Hf5RhIr4 (P4/mmm)

Hf5RhIr4 was derived from Hf5RhCo4 (P4/mmm) by replacing Co by Ir.

The geometry is from r2SCAN (VASP, 450 eV cutoff) under symmetry constraints. Single-point runs followed with LDA (VASP). Values from PBEsol (Quantum ESPRESSO) and the machine-learned potential MACE-MPA-0 follow a separate relaxation.

Computing times, on virtual CPUs of a shared Intel Xeon server
Method | k-points | One run
r2SCAN (VASP) | 11×11×2 | not given
r2SCAN (GPAW) | 11×11×2 | 4.7 min on 8 CPUs
PBEsol (Quantum ESPRESSO) | 11×11×2 | not given
LDA (VASP) | 11×11×2 | not given
r2SCAN-L (VASP) | 11×11×2 | not given
SCAN (VASP) | 11×11×2 | not given
MACE-MPA-0 | n/a | under 1 s on 1 CPU
PBEsol+DMFT (w2dynamics) | 12×12×2 | not given
One run is the wall time to compute the 10-atom cell from scratch, at fixed geometry with those k-points, plus any analysis of its bands, orbitals and charges, which differs between methods. DMFT's k-points and times are for primitive cells, which can have fewer atoms, and one run covers its bands and all the iterations of its loop.

A machine-learned potential finds that this structure, once disturbed, distorts and gains at least 15 meV per atom. The density of states is a broadened average over interpolated bands, and can be 20% or more from the value at the Fermi level itself.

Property | Method and value
Formation energy (eV/atom) | r2SCAN gives −0.986, PBEsol gives −0.868, MACE-MPA-0 gives −0.899
Volume per atom (Å³) | r2SCAN gives 17.16, PBEsol gives 16.90, MACE-MPA-0 gives 17.51
Bulk modulus (GPa) | MACE-MPA-0 gives 164
Density of states at E_F (states/eV per atom) | r2SCAN gives 0.71, PBEsol gives 0.77, LDA gives 0.79

It has no band gap in r2SCAN, and the states at the Fermi level are mainly Hf d and Ir d. Dynamical mean-field theory (PBEsol+DMFT in w2dynamics; U = 4.5 eV and J = 0.67 eV on Rh d) describes the paramagnet at 600 K. Such results depend on U and J. The paramagnet is a Fermi liquid. It has a mass enhancement of 1.0 and no large unscreened d moment.

At 0 K, MACE-MPA-0 finds it unstable, with imaginary vibration in a supercell of 40 atoms (down to 55i cm⁻¹).

The crystal is tetragonal, P4/mmm (No. 123), with a = 3.088 Å, c = 18.003 Å. Its sites are Ir 2h (1/2, 1/2, 0.1007), 2h (1/2, 1/2, 0.3016); Rh 1d (1/2, 1/2, 1/2); Hf 1a (0, 0, 0), 2g (0, 0, 0.2007), 2g (0, 0, 0.4011).